Relaxed structures: PbSi3Ge4

In PbSi3Ge4, every Si atom was replaced by Ti, V or Sn. Each began in the structure of PbSi3Ge4, and the atoms and the lattice relaxed within its symmetry.

PbTi3Ge4 (Amm2), held on the lattice of PbSi3Ge4, spin-polarized, relaxed in PBE (GPAW):
{"group": "Amm2", "cell": {"a": 4.079, "b": 8.232, "c": 11.67}, "sites": [["Ge", "2b", 0.5, 0, 0.3792], ["Ge", "2b", 0.5, 0, 0.8164], ["Ge", "4d", 0, 0.1567, 0.6936], ["Pb", "2a", 0, 0, 0.0314], ["Ti", "2a", 0, 0, 0.5008], ["Ti", "4e", 0.5, 0.1635, 0.1926]]}
